Relaxed structures: Hg2SeTe

The amount of Li in Hg2SeTe was varied, by putting it in place of one Hg atom (site 1 of 8) in cells of 48 and 16 atoms. In each cell the atoms and the lattice relaxed.

Hg2SeTe (R3m), relaxed in r2SCAN (our DFT code):
{"group": "R3m", "cell": {"a": 4.513, "c": 88.337}, "sites": [["Hg", "3a", 0, 0, 0.0014], ["Hg", "3a", 0, 0, 0.1236], ["Hg", "3a", 0, 0, 0.251], ["Hg", "3a", 0, 0, 0.374], ["Hg", "3a", 0, 0, 0.5011], ["Hg", "3a", 0, 0, 0.6285], ["Hg", "3a", 0, 0, 0.7464], ["Hg", "3a", 0, 0, 0.8738], ["Se", "3a", 0, 0, 0.3436], ["Se", "3a", 0, 0, 0.7163], ["Se", "3a", 0, 0, 0.8436], ["Se", "3a", 0, 0, 0.9709], ["Te", "3a", 0, 0, 0.0917], ["Te", "3a", 0, 0, 0.219], ["Te", "3a", 0, 0, 0.4689], ["Te", "3a", 0, 0, 0.5963]]}

Hg2SeTe (R3m), relaxed in SOGGA (VASP):
{"group": "R3m", "cell": {"a": 4.457, "c": 87.297}, "sites": [["Hg", "3a", 0, 0, 0.0013], ["Hg", "3a", 0, 0, 0.1236], ["Hg", "3a", 0, 0, 0.2509], ["Hg", "3a", 0, 0, 0.374], ["Hg", "3a", 0, 0, 0.5011], ["Hg", "3a", 0, 0, 0.6284], ["Hg", "3a", 0, 0, 0.7465], ["Hg", "3a", 0, 0, 0.8738], ["Se", "3a", 0, 0, 0.3436], ["Se", "3a", 0, 0, 0.7163], ["Se", "3a", 0, 0, 0.8436], ["Se", "3a", 0, 0, 0.9708], ["Te", "3a", 0, 0, 0.0918], ["Te", "3a", 0, 0, 0.219], ["Te", "3a", 0, 0, 0.4689], ["Te", "3a", 0, 0, 0.5962]]}

Hg2SeTe (R3m), relaxed in HSE06 (our DFT code):
{"group": "R3m", "cell": {"a": 4.514, "c": 88.069}, "sites": [["Hg", "3a", 0, 0, 0.0012], ["Hg", "3a", 0, 0, 0.1237], ["Hg", "3a", 0, 0, 0.2509], ["Hg", "3a", 0, 0, 0.3741], ["Hg", "3a", 0, 0, 0.501], ["Hg", "3a", 0, 0, 0.6282], ["Hg", "3a", 0, 0, 0.7468], ["Hg", "3a", 0, 0, 0.874], ["Se", "3a", 0, 0, 0.3436], ["Se", "3a", 0, 0, 0.7165], ["Se", "3a", 0, 0, 0.8437], ["Se", "3a", 0, 0, 0.9708], ["Te", "3a", 0, 0, 0.0917], ["Te", "3a", 0, 0, 0.2189], ["Te", "3a", 0, 0, 0.4688], ["Te", "3a", 0, 0, 0.596]]}

Hg2SeTe (R3m), relaxed in optB88-vdW (CP2K):
{"group": "R3m", "cell": {"a": 4.597, "c": 89.97}, "sites": [["Hg", "3a", 0, 0, 0.1262], ["Hg", "3a", 0, 0, 0.2538], ["Hg", "3a", 0, 0, 0.3712], ["Hg", "3a", 0, 0, 0.4988], ["Hg", "3a", 0, 0, 0.6261], ["Hg", "3a", 0, 0, 0.7489], ["Hg", "3a", 0, 0, 0.8765], ["Hg", "3a", 0, 0, 0.9986], ["Se", "3a", 0, 0, 0.029], ["Se", "3a", 0, 0, 0.1565], ["Se", "3a", 0, 0, 0.2839], ["Se", "3a", 0, 0, 0.6565], ["Te", "3a", 0, 0, 0.4036], ["Te", "3a", 0, 0, 0.531], ["Te", "3a", 0, 0, 0.7809], ["Te", "3a", 0, 0, 0.9084]]}

Li substituting for Hg (site 1 of 8) in Hg2SeTe (R3m), 4.17% Li, relaxed in r2SCAN (our DFT code):
48
Lattice="-6.743 -3.8933 0.0021 -6.7428 3.893 0.0042 2.2615 -1.3057 -29.3903" pbc="T T T"
Se -4.483 2.588 -26.959
Se -6.731 -1.305 -26.829
Se -2.235 -1.305 -26.831
Hg -4.483 -2.656 -26.174
Hg -6.685 1.317 -26.172
Hg -2.28 1.316 -26.173
Te -4.484 -2.604 -23.238
Te -6.73 1.292 -23.236
Te -2.238 1.292 -23.237
Hg -8.977 -0.007 -22.182
Hg -4.483 -0.009 -22.184
Hg 0.012 -0.007 -22.186
Te -8.981 -0.003 -19.343
Te -4.488 -0.007 -19.345
Te 0.005 -0.003 -19.347
Hg -6.735 -1.303 -18.281
Hg -2.239 -1.303 -18.283
Hg -4.487 2.591 -18.292
Se -6.737 -1.301 -15.611
Se -2.242 -1.301 -15.613
Se -4.489 2.592 -15.618
Hg -4.488 -2.602 -14.798
Hg -6.733 1.295 -14.796
Hg -2.243 1.295 -14.798
Te -4.491 -2.599 -11.95
Te -6.738 1.295 -11.948
Te -2.242 1.295 -11.95
Hg -8.985 -0.003 -10.853
Hg -4.49 -0.004 -10.855
Hg 0.006 -0.003 -10.854
Te -8.987 -0.002 -8.055
Te -4.492 -0.002 -8.058
Te 0.004 -0.002 -8.058
Hg -6.738 -1.299 -6.933
Hg -2.245 -1.302 -6.936
Hg -4.489 2.591 -6.933
Se -6.741 -1.315 -4.322
Se -2.232 -1.29 -4.325
Se -4.508 2.602 -4.322
Hg -4.453 -2.575 -3.417
Hg -6.74 1.251 -3.414
Hg -2.283 1.318 -3.416
Se -4.536 -2.618 -0.804
Se -6.744 1.344 -0.802
Se -2.208 1.275 -0.803
Hg -8.991 0 -0.207
Hg -4.496 0 -0.209
Li 0 0 -0.157

Li substituting for Hg (site 1 of 8) in Hg2SeTe (R3m), 4.17% Li, relaxed in PBEsol (our DFT code):
48
Lattice="-6.6832 -3.8589 0.0015 -6.6829 3.8584 0.003 2.2375 -1.2918 -29.1145" pbc="T T T"
Se -4.448 2.568 -26.721
Se -6.676 -1.29 -26.574
Se -2.221 -1.29 -26.575
Hg -4.448 -2.632 -25.913
Hg -6.628 1.309 -25.912
Hg -2.268 1.309 -25.913
Te -4.449 -2.579 -23.024
Te -6.674 1.284 -23.022
Te -2.224 1.284 -23.023
Hg -8.901 -0.003 -21.973
Hg -4.448 -0.007 -21.975
Hg 0.005 -0.003 -21.976
Te -8.903 -0.003 -19.166
Te -4.449 -0.005 -19.168
Te 0.004 -0.002 -19.17
Hg -6.676 -1.291 -18.111
Hg -2.221 -1.291 -18.113
Hg -4.448 2.568 -18.12
Se -6.68 -1.289 -15.466
Se -2.224 -1.288 -15.467
Se -4.452 2.57 -15.471
Hg -4.451 -2.576 -14.658
Hg -6.678 1.284 -14.656
Hg -2.225 1.285 -14.657
Te -4.451 -2.575 -11.837
Te -6.679 1.284 -11.835
Te -2.224 1.284 -11.836
Hg -8.906 -0.003 -10.754
Hg -4.451 -0.003 -10.755
Hg 0.005 -0.003 -10.757
Te -8.907 -0.003 -7.98
Te -4.451 -0.003 -7.982
Te 0.004 -0.002 -7.985
Hg -6.678 -1.289 -6.877
Hg -2.223 -1.29 -6.878
Hg -4.45 2.569 -6.877
Se -6.681 -1.301 -4.281
Se -2.215 -1.281 -4.283
Se -4.464 2.577 -4.281
Hg -4.424 -2.558 -3.394
Hg -6.68 1.251 -3.392
Hg -2.253 1.301 -3.394
Se -4.491 -2.593 -0.794
Se -6.683 1.327 -0.792
Se -2.193 1.266 -0.793
Hg -8.911 0 -0.193
Hg -4.455 0 -0.194
Li 0 0 -0.178

Li substituting for Hg (site 1 of 8) in Hg2SeTe (R3m), 4.17% Li, relaxed in SOGGA (VASP):
48
Lattice="-6.6599 -3.8457 0.0015 -6.6594 3.8448 0.0029 2.2293 -1.2871 -29.0064" pbc="T T T"
Se -4.433 2.559 -26.63
Se -6.653 -1.286 -26.472
Se -2.213 -1.286 -26.473
Hg -4.433 -2.625 -25.815
Hg -6.603 1.306 -25.814
Hg -2.262 1.306 -25.815
Te -4.434 -2.57 -22.941
Te -6.651 1.279 -22.94
Te -2.216 1.279 -22.941
Hg -8.871 -0.004 -21.893
Hg -4.433 -0.006 -21.895
Hg 0.005 -0.003 -21.897
Te -8.872 -0.003 -19.099
Te -4.434 -0.006 -19.1
Te 0.004 -0.002 -19.102
Hg -4.432 2.559 -18.056
Hg -6.652 -1.286 -18.048
Hg -2.213 -1.286 -18.049
Se -6.657 -1.284 -15.409
Se -2.217 -1.283 -15.41
Se -4.437 2.562 -15.414
Hg -4.436 -2.568 -14.604
Hg -6.654 1.28 -14.602
Hg -2.218 1.28 -14.603
Te -4.436 -2.566 -11.793
Te -6.656 1.279 -11.792
Te -2.217 1.28 -11.793
Hg -8.875 -0.003 -10.714
Hg -4.435 -0.003 -10.716
Hg 0.004 -0.003 -10.718
Te -8.876 -0.003 -7.95
Te -4.436 -0.003 -7.952
Te 0.004 -0.002 -7.955
Hg -6.655 -1.285 -6.852
Hg -2.215 -1.285 -6.854
Hg -4.434 2.56 -6.852
Se -6.658 -1.297 -4.262
Se -2.206 -1.276 -4.263
Se -4.45 2.569 -4.262
Hg -4.406 -2.548 -3.379
Hg -6.656 1.244 -3.378
Hg -2.247 1.297 -3.379
Se -4.478 -2.586 -0.783
Se -6.66 1.326 -0.782
Se -2.182 1.26 -0.783
Hg -8.879 -0.001 -0.189
Hg -4.44 0 -0.19
Li 0 0 -0.185

Li substituting for Hg (site 1 of 8) in Hg2SeTe (R3m), 4.17% Li, relaxed in HSE06 (our DFT code):
48
Lattice="-6.736 -3.9044 -0.004 -6.7226 3.8813 -0.008 2.2148 -1.2787 -29.3816" pbc="T T T"
Se -4.506 2.602 -26.934
Se -6.757 -1.294 -26.833
Se -2.271 -1.287 -26.829
Hg -4.515 -2.636 -26.155
Hg -6.71 1.323 -26.159
Hg -2.303 1.33 -26.152
Te -4.512 -2.591 -23.221
Te -6.748 1.299 -23.225
Te -2.263 1.306 -23.22
Hg -8.988 -0.006 -22.178
Hg -4.502 0.001 -22.174
Hg -0.015 0.009 -22.17
Te -8.99 -0.004 -19.344
Te -4.505 0.002 -19.34
Te -0.019 0.011 -19.336
Hg -6.745 -1.302 -18.281
Hg -2.259 -1.294 -18.277
Hg -4.495 2.595 -18.285
Se -6.748 -1.3 -15.617
Se -2.262 -1.292 -15.613
Se -4.498 2.597 -15.619
Hg -4.505 -2.595 -14.785
Hg -6.741 1.295 -14.789
Hg -2.256 1.302 -14.785
Te -6.74 1.293 -11.952
Te -4.503 -2.596 -11.948
Te -2.253 1.301 -11.948
Hg -8.983 -0.009 -10.87
Hg -4.497 -0.002 -10.866
Hg -0.01 0.006 -10.861
Te -8.981 -0.011 -8.076
Te -4.495 -0.003 -8.072
Te -0.009 0.005 -8.068
Hg -6.732 -1.309 -6.958
Hg -2.246 -1.302 -6.954
Hg -4.482 2.587 -6.958
Se -6.737 -1.312 -4.348
Se -2.246 -1.295 -4.344
Se -4.493 2.594 -4.348
Hg -4.476 -2.592 -3.438
Hg -6.729 1.268 -3.442
Hg -2.259 1.304 -3.439
Se -4.525 -2.618 -0.826
Se -6.731 1.323 -0.83
Se -2.209 1.275 -0.827
Hg -8.973 -0.018 -0.231
Hg -4.484 -0.006 -0.227
Li 0.001 0 -0.144

Li substituting for Hg (site 1 of 8) in Hg2SeTe (R3m), 4.17% Li, relaxed in optB88-vdW (CP2K):
48
Lattice="-6.8602 -3.9617 0.001 -6.8594 3.9603 0.0021 2.2932 -1.324 -29.9349" pbc="T T T"
Se -4.566 2.636 -27.551
Se -6.853 -1.326 -27.34
Se -2.279 -1.324 -27.341
Hg -4.564 -2.712 -26.695
Hg -6.794 1.347 -26.694
Hg -2.337 1.349 -26.695
Te -4.565 -2.653 -23.714
Te -6.845 1.318 -23.713
Te -2.283 1.318 -23.714
Hg -9.13 -0.004 -22.616
Hg -4.562 -0.013 -22.617
Hg 0.006 -0.003 -22.617
Te -9.141 0 -19.723
Te -4.571 -0.005 -19.724
Te -0.001 0.001 -19.724
Hg -6.858 -1.322 -18.613
Hg -2.284 -1.322 -18.614
Hg -4.57 2.638 -18.628
Se -6.859 -1.322 -15.896
Se -2.286 -1.321 -15.897
Se -4.571 2.639 -15.907
Hg -4.571 -2.646 -15.075
Hg -6.855 1.32 -15.074
Hg -2.287 1.32 -15.075
Te -4.574 -2.643 -12.171
Te -6.858 1.321 -12.17
Te -2.284 1.319 -12.171
Hg -9.144 -0.002 -11.044
Hg -4.571 -0.002 -11.045
Hg 0.002 -0.001 -11.037
Te -9.145 -0.002 -8.187
Te -4.572 -0.001 -8.188
Te 0.001 -0.001 -8.183
Hg -6.857 -1.318 -7.026
Hg -2.288 -1.324 -7.027
Hg -4.567 2.637 -7.027
Se -6.86 -1.34 -4.365
Se -2.27 -1.311 -4.366
Se -4.589 2.65 -4.365
Hg -4.529 -2.618 -3.459
Hg -6.858 1.27 -3.458
Hg -2.328 1.344 -3.459
Se -4.645 -2.68 -0.791
Se -2.218 1.281 -0.791
Se -6.862 1.401 -0.789
Hg -9.148 0 -0.213
Hg -4.575 0.001 -0.214
Li 0 0 -0.212

Li substituting for Hg (site 1 of 8) in Hg2SeTe (R3m), 12.5% Li, relaxed in r2SCAN (our DFT code):
16
Lattice="-4.4715 0 0 2.2357 -3.8724 0 2.2357 1.2908 29.2587" pbc="T T T"
Se 0 0 2.373
Hg -2.236 -1.291 3.013
Te -2.236 -1.291 6.007
Hg 0 -2.582 7.09
Te 0 -2.582 9.926
Hg 0 0 11.024
Se 0 0 13.684
Hg -2.236 -1.291 14.539
Te 2.236 -1.291 17.369
Hg 0 -2.582 18.504
Te 0 -2.582 21.283
Hg 0 0 22.467
Se 0 0 25.044
Hg 2.236 -1.291 26.079
Se 2.236 -1.291 28.611
Li 0 -2.582 28.999

Li substituting for Hg (site 1 of 8) in Hg2SeTe (R3m), 12.5% Li, relaxed in PBEsol (our DFT code):
16
Lattice="-4.4385 0 0 2.2192 -3.8438 0 2.2192 1.2813 28.7846" pbc="T T T"
Se 0 0 2.289
Hg -2.219 -1.281 2.95
Te -2.219 -1.281 5.869
Hg 0 -2.563 6.938
Te 0 -2.563 9.741
Hg 0 0 10.822
Se 0 0 13.461
Hg -2.219 -1.281 14.297
Te 2.219 -1.281 17.106
Hg 0 -2.563 18.215
Te 0 -2.563 20.977
Hg 0 0 22.126
Se 0 0 24.698
Hg 2.219 -1.281 25.686
Se 2.219 -1.281 28.218
Li 0 -2.563 28.474

Li substituting for Hg (site 1 of 8) in Hg2SeTe (R3m), 12.5% Li, relaxed in SOGGA (VASP):
16
Lattice="-4.4241 0 0 2.2121 -3.8314 0 2.2121 1.2771 28.6158" pbc="T T T"
Se 0 0 2.254
Hg -2.212 -1.277 2.917
Te -2.212 -1.277 5.814
Hg 0 -2.554 6.881
Te 0 -2.554 9.672
Hg 0 0 10.748
Se 0 0 13.38
Hg -2.212 -1.277 14.213
Te 2.212 -1.277 17.012
Hg 0 -2.554 18.116
Te 0 -2.554 20.869
Hg 0 0 22.008
Se 0 0 24.577
Hg 2.212 -1.277 25.556
Se 2.212 -1.277 28.089
Li 0 -2.554 28.283

Li substituting for Hg (site 1 of 8) in Hg2SeTe (R3m), 12.5% Li, relaxed in HSE06 (our DFT code):
16
Lattice="-4.4637 0 0 2.2318 -3.8657 0 2.2318 1.2886 29.3324" pbc="T T T"
Se 0 0 2.394
Hg -2.232 -1.289 3.059
Te -2.232 -1.289 6.067
Hg 0 -2.577 7.143
Te 0 -2.577 9.98
Hg 0 0 11.067
Se 0 0 13.73
Hg -2.232 -1.289 14.594
Te 2.232 -1.289 17.415
Hg 0 -2.577 18.536
Te 0 -2.577 21.308
Hg 0 0 22.493
Se 0 0 25.06
Hg 2.232 -1.289 26.104
Se 2.232 -1.289 28.625
Li 0 -2.577 29.084

Li substituting for Hg (site 1 of 8) in Hg2SeTe (R3m), 12.5% Li, relaxed in optB88-vdW (CP2K):
16
Lattice="-4.55 0 0 2.275 -3.9404 0 2.275 1.3135 29.7117" pbc="T T T"
Se 0 0 2.335
Hg -2.275 -1.313 3.024
Te -2.275 -1.313 6.037
Hg 0 -2.627 7.163
Te 0 -2.627 10.053
Hg 0 0 11.188
Se 0 0 13.898
Hg -2.275 -1.313 14.755
Te 2.275 -1.313 17.647
Hg 0 -2.627 18.809
Te 0 -2.627 21.651
Hg 0 0 22.861
Se 0 0 25.495
Hg 2.275 -1.313 26.525
Se 2.275 -1.313 29.124
Li 0 -2.627 29.41
